Relaxed structures: WP

The outermost plane of P on both faces of a (100) film of WP was replaced by C, N or Sb. The film has 12 atoms in its cell. They relaxed, at the in-plane lattice that an earlier step gave it.

A (100) film of WP, about 9 Å thick, with N for the outermost P, relaxed in PBE (VASP):
12
Lattice="3.2702 0 0 0 6.2488 0 0 0 20.4942" pbc="T T F"
N 2.453 3.94 6.393
W 0.818 4.232 7.398
W 2.453 2.047 7.492
P 0.818 0.351 8.297
P 2.453 3.528 9.333
W 2.453 1.172 10.173
W 0.818 5.077 10.321
P 0.818 2.721 11.162
P 2.453 5.898 12.197
W 0.818 4.201 13.002
W 2.453 2.017 13.097
N 0.818 2.308 14.101
